Relaxed structures: Sn2SSe

In Sn2SSe, every Sn atom was replaced by Zn, Ge or Cd. Each began in the structure of Sn2SSe, and the atoms and the lattice relaxed within its symmetry.

Cd2SSe (R-3m), held on the lattice of Sn2SSe, relaxed in PBEsol:
{"group": "R-3m", "cell": {"a": 4.135, "c": 40.438}, "sites": [["Cd", "3a", 0, 0, 0], ["Cd", "3b", 0, 0, 0.5], ["Cd", "6c", 0, 0, 0.2467], ["S", "6c", 0, 0, 0.1266], ["Se", "6c", 0, 0, 0.3766]]}
